Crystal record: AlIn3Sb2As2 (Pm)

AlIn3Sb2As2 was modelled from In2PAs (Pmn21; itself made from InP by substitution) by replacing 25% of the In by Al in an ordered pattern, then replacing P by Sb.

How was it computed?
The geometry is from PBEsol (VASP, 520 eV cutoff) under symmetry constraints. Single-point runs followed with r2SCAN (VASP). Values from the machine-learned potential PET-OMAD-S follow a separate relaxation.

Computing times, on virtual CPUs of a shared server
Method | k-points | One run
PBEsol (VASP) | 5×7×3 | 3.4 min on 1 CPU
r2SCAN (VASP) | 5×7×3 | 6.5 min on 1 CPU
PET-OMAD-S | n/a | under 1 s on 1 CPU
One run is the wall time to compute the 8-atom cell from scratch, at fixed geometry with those k-points, plus any analysis of its bands, orbitals and charges, which differs between methods.

Where are the atoms?
The crystal is monoclinic (Pm). Its primitive cell in extended XYZ format, in Å:
8
Lattice="0 -0.0096 6.2031 -4.3958 0 0 0 -8.7857 0.0136" pbc="T T T"
Sb -2.198 -3.24 4.805
Sb 0 -5.452 1.503
As 0 -1.121 1.498
As -2.198 -7.774 4.619
Al 0 -3.163 0.117
In -2.198 -5.555 3.217
In 0 -7.797 6.11
In -2.198 -1.08 2.999

Al has 1 As at 2.46 and 3 Sb at 2.67 to 2.68 Å.

What does the calculation predict?
Method | Band gap (eV) | Formation energy (eV/atom) | Volume per atom (Å³) | Bulk modulus (GPa)
PBEsol | 0.00 | −0.148 | 29.95 | n/a
PET-OMAD-S | n/a | −0.151 | 29.87 | 50
r2SCAN | 0.33 | n/a | n/a | n/a

It has no band gap in PBEsol.

What is known of its stability?
At 0 K, PET-OMAD-S finds no imaginary vibration in a supercell of 32 atoms.